Li3Br2I (I4/mmm)

This crystal was modelled from Ag3Br2I (I4/mmm; itself made from AgBr by substitution) by replacing Ag by Li.

VASP relaxed the cell in PBEsol, with PBE PAW potentials (Li_sv, Br, I), a 520 eV cutoff, Gaussian smearing of 0.1 eV. A copy was also relaxed with the machine-learned potential MACE-MPA-0.

Computing times, on virtual CPUs of a shared server
Method | k-points | One run
PBEsol (VASP) | 11×11×11 | 3.1 min on 1 CPU
MACE-MPA-0 | n/a | under 1 s on 1 CPU
One run is the wall time to compute the 6-atom cell from scratch, at fixed geometry with those k-points, plus any analysis of its bands, orbitals and charges, which differs between methods.

Spin-orbit coupling is left out of the properties listed below, though the crystal holds I. The formation energy's elemental references include the Br2 molecule and the I2 molecule.

Property | PBEsol | MACE-MPA-0
Band gap (eV) | 4.32 | n/a
Formation energy (eV/atom) | −1.557 | −1.534
Volume per atom (Å³) | 21.98 | 23.51
Bulk modulus (GPa) | n/a | 21
Harmonic-mean electron mass (m_e) | 0.340 | n/a
Harmonic-mean hole mass (m_e) | 0.71 | n/a

In PBEsol the gap is indirect; the valence edge is mainly I p; the conduction edge is mainly Br s, Li s and I s.

At 0 K, MACE-MPA-0 finds it unstable, with imaginary vibration at the zone centre (down to 61i cm⁻¹).

Tetragonal, I4/mmm (No. 139), with a = 3.975 Å, c = 16.691 Å
Br 4e (0, 0, 0.1689)
Li 4e (0, 0, 0.3249), 2a (0, 0, 0)
I 2b (0, 0, 1/2)